Crystal record: Al2B2SbP3 (Fmm2)

Al2B2SbP3 was modelled from AlBN2 (P-4m2; itself made from BN by substitution) by replacing N by Sb, then replacing 75% of the Sb by P in an ordered pattern.

Structure relaxed by PBEsol in the program VASP. Also run on that structure: mBJ (VASP). Relaxed separately: the machine-learned potential MACE-MPA-0.

Computing times, on virtual CPUs of a shared server
Method | k-points | One run
PBEsol (VASP) | 5×5×5 | 52 s on 1 CPU
mBJ (VASP) | 5×5×5 | 84 s on 1 CPU
MACE-MPA-0 | n/a | under 1 s on 1 CPU
One run is the wall time to compute the 8-atom cell from scratch, at fixed geometry with those k-points, plus any analysis of its bands, orbitals and charges, which differs between methods.

The formation energy's elemental references include orthorhombic P.

The crystal is orthorhombic (Fmm2). Its primitive cell in extended XYZ format, in Å:
8
Lattice="3.6271 3.5518 0 3.6271 -3.5518 0 0 3.5518 -5.3668" pbc="T T T"
B 5.283 1.776 -2.751
B 1.971 1.776 -2.751
P 1.814 3.552 -3.812
P 5.441 3.552 -3.812
P 3.627 1.776 -1.638
Sb 3.627 -1.776 -1.521
Al 3.627 6.911 -5.274
Al 3.627 3.744 -5.274

Al has 3 P at 2.34 to 2.35 and 1 Sb at 2.55 Å; B has 3 P at 2.00 to 2.07 and 1 Sb at 2.32 Å.

At 0 K, MACE-MPA-0 finds no imaginary vibration in a supercell of 64 atoms. Its PBEsol energy of mixing from AlBSb2 and AlBP2 in the P-4m2 structure is +44 meV/atom.

Band gap (eV): PBEsol gives 0.00, mBJ gives 0.56
Formation energy (eV/atom): PBEsol gives −0.062, MACE-MPA-0 gives −0.118
Volume per atom (Å³): PBEsol gives 17.28, MACE-MPA-0 gives 17.50
Bulk modulus (GPa): MACE-MPA-0 gives 87

It has no band gap in PBEsol.